InSb3S2Te4 (P1)

The starting structure is that of Sb2Te3 (R-3m), with 1/3 of the Te replaced by S and 1/4 of the Sb replaced by In in one ordered arrangement.

How was it computed?
The geometry is from rVV10 (our DFT code, 420 eV cutoff). Single-point runs followed with the hybrid HSE06+D3(BJ) (our DFT code) and OFR2 (VASP).

Computing times, on virtual CPUs of a shared AMD EPYC server
Method | k-points | One run
rVV10 (our DFT code) | 6×4×3 | 1.8 min on 1 CPU
OFR2 (VASP) | 6×4×3 | not given
r2SCAN+D3(BJ) (VASP) | 6×4×3 | not given
HSE06+D3(BJ) (our DFT code) | 4×2×2 | 3.1 min on 1 CPU
HISS (our DFT code) | 4×2×2 | 3.4 min on 1 CPU
One run is the wall time to compute the 10-atom cell from scratch, at fixed geometry with those k-points, plus any analysis of its bands, orbitals and charges, which differs between methods. Semilocal runs correct the energies, forces and stresses of HSE06+D3(BJ) (our DFT code) and HISS (our DFT code) for a coarse k-mesh, and a single run's time leaves them out.

Spin-orbit coupling is left out of the properties listed below, though the crystal holds Sb and Te. The formation energy's elemental references include the S8 molecule. OFR2 is an orbital-free form of r2SCAN, made for metals, which takes the density's Laplacian in place of the kinetic energy density. OFR2 typically makes a semiconductor's gap 1.0 eV too narrow. The HSE06+D3(BJ) k-mesh is coarse, which can put its gap about 0.05 eV off. The geometry comes from the rVV10 functional, which tends to make lattice constants too large, by up to about 3%.

Where are the atoms?
{"space_group": "P1 (No. 1)", "abc_angstrom": [4.303, 7.371, 10.228], "angles": [103.92, 92.21, 90.21], "sites": [["S", "1a", 0.9481, 0.2105, 0.6553], ["S", "1a", 0.4886, 0.2874, 0.3409], ["In", "1a", 0.0206, 0.56, 0.7808], ["Sb", "1a", 0.0478, 0.3895, 0.1987], ["Sb", "1a", 0.514, 0.1039, 0.7945], ["Sb", "1a", 0.5033, 0.9278, 0.2161], ["Te", "1a", 0.0133, 0.8109, 0.3838], ["Te", "1a", 0.9835, 0.9997, 0.9937], ["Te", "1a", 0.5085, 0.696, 0.634], ["Te", "1a", 0.4724, 0.5143, 0.0022]]}

What does the calculation predict?
Band gap (eV): rVV10 gives 0.25, HSE06+D3(BJ) gives 0.64, OFR2 gives 0.37
Formation energy (eV/atom): rVV10 gives −0.200
Volume per atom (Å³): rVV10 gives 31.46
Bulk modulus (GPa): rVV10 gives 24

What is known of its stability?
At 0 K, rVV10 finds no imaginary vibration at the zone centre.